Relaxed structures: WSe2

The amount of V in strained WSe2 was varied, by putting it in place of one W atom in cells of 24 and 12 atoms. In each cell the atoms and the lattice normal to the strained plane relaxed.

V substituting for W in WSe2 (P63/mmc), under -0.5% of biaxial strain in the (0001) plane, 12.5% V, spin-polarized, relaxed in PBE+D3(BJ):
{"group": "P-6m2", "cell": {"a": 6.529, "c": 12.693}, "sites": [["Se", "2g", 0, 0, 0.133], ["Se", "2h", "1/3", "2/3", 0.367], ["Se", "6n", 0.327, 0.1635, 0.3699], ["Se", "6n", 0.5001, 0.0002, 0.1332], ["V", "1b", 0, 0, 0.5], ["W", "1c", "1/3", "2/3", 0], ["W", "3j", 0.3333, 0.1667, 0], ["W", "3k", 0.0006, 0.5003, 0.5]]}

V substituting for W in WSe2 (P63/mmc), under -0.5% of biaxial strain in the (0001) plane, 25% V, spin-polarized, relaxed in PBE+D3(BJ):
12
Lattice="3.2643 0 0 -1.6322 2.827 0 0 0 25.3507" pbc="T T T"
Se 1.632 0.942 1.535
W 0 1.885 3.224
Se 1.632 0.942 4.913
Se 0 1.885 7.911
V 1.632 0.942 9.507
Se 0 1.885 11.102
Se 1.632 0.942 14.1
W 0 1.885 15.789
Se 1.632 0.942 17.478
Se 0 1.885 20.493
W 1.632 0.942 22.182
Se 0 1.885 23.871
